Relaxed structures: Sb2Se3

In Sb2Se3, one Se atom in 24 (2-fold site) was replaced by P or I. All runs used one cell of 40 atoms, in which the atoms and the lattice relaxed.

P substituting for Se (2-fold site) in Sb2Se3 (Pnma), 1 in 24, relaxed in PBE+D3(BJ) (VASP):
40
Lattice="0 -7.9221 0 11.7313 0 0.0183 0.018 3.961 11.2239" pbc="T T T"
Sb 1.759 -4.951 0.446
P 7.374 -4.951 0.51
Sb 1.758 -0.99 0.468
Se 7.397 -0.99 0.541
Se 11.064 -4.951 1.543
Se 11.07 -0.99 1.544
Sb 6.136 -6.852 1.81
Sb 6.136 -3.05 1.81
Se 2.538 -6.93 2.251
Se 2.538 -2.973 2.251
Se 8.434 -2.988 3.337
Se 8.434 1.007 3.337
Sb 0.222 -2.974 3.722
Sb 0.222 0.994 3.722
Se 5.233 -4.951 4.102
Se 5.209 -0.99 4.133
Se 1.543 -4.951 5.045
Se 1.537 -0.99 5.045
Sb 7.652 -0.99 5.101
Sb 7.64 -4.951 5.173
Sb 4.115 -2.929 6.077
Sb 4.115 0.949 6.077
Se 10.22 -2.967 6.219
Se 10.22 0.987 6.219
Se 6.547 -2.971 7.153
Se 6.547 0.99 7.153
Sb 11.507 -4.951 7.556
Sb 11.549 -0.99 7.561
Se 3.321 -4.951 7.87
Se 3.345 -0.99 7.885
Se 9.204 -0.99 9.004
Se 9.195 2.971 9.01
Sb 5.64 2.971 9.242
Sb 5.749 -0.99 9.492
Se 0.632 -2.968 9.73
Se 0.632 0.988 9.73
Se 4.35 -2.971 10.661
Se 4.35 0.99 10.661
Sb 9.925 -2.953 10.825
Sb 9.925 0.972 10.825

I substituting for Se (2-fold site) in Sb2Se3 (Pnma), 1 in 24, relaxed in PBE+D3(BJ) (VASP):
40
Lattice="0 -8.0733 0 11.704 0 -0.0722 -0.0697 4.0367 11.3669" pbc="T T T"
Sb 1.81 -5.046 0.401
Sb 1.802 -1.009 0.388
I 7.475 -5.046 0.608
Se 7.302 -1.009 0.693
Se 11.098 -5.046 1.371
Se 11.081 -1.009 1.376
Sb 5.929 -7.197 2.127
Sb 5.929 -2.894 2.127
Se 2.519 -7.064 2.209
Se 2.519 -3.028 2.209
Se 8.284 -3.007 3.472
Se 8.284 0.988 3.472
Sb 0.215 -3.022 3.692
Sb 0.215 1.003 3.692
Se 5.177 -1.009 4.131
Se 5.147 -5.046 4.165
Se 1.458 -5.046 5.028
Se 1.479 -1.009 5.001
Sb 7.574 -5.046 5.242
Sb 7.603 -1.009 5.334
Sb 3.97 -3.099 6.166
Se 10.177 -3.026 6.173
Se 10.177 1.008 6.173
Sb 3.97 1.081 6.166
Se 6.416 -3.023 7.161
Se 6.416 1.005 7.161
Sb 11.447 -5.046 7.478
Sb 11.437 -1.009 7.478
Se 3.214 -1.009 7.882
Se 3.302 -5.046 7.956
Se 9.171 -1.009 8.985
Se 9.137 3.027 9.002
Sb 5.485 -1.009 9.275
Sb 5.659 3.027 9.586
Se 0.658 -3.032 9.79
Se 0.658 1.014 9.79
Se 4.293 -3.023 10.704
Se 4.293 1.004 10.704
Sb 9.953 -3.045 10.762
Sb 9.953 1.027 10.762
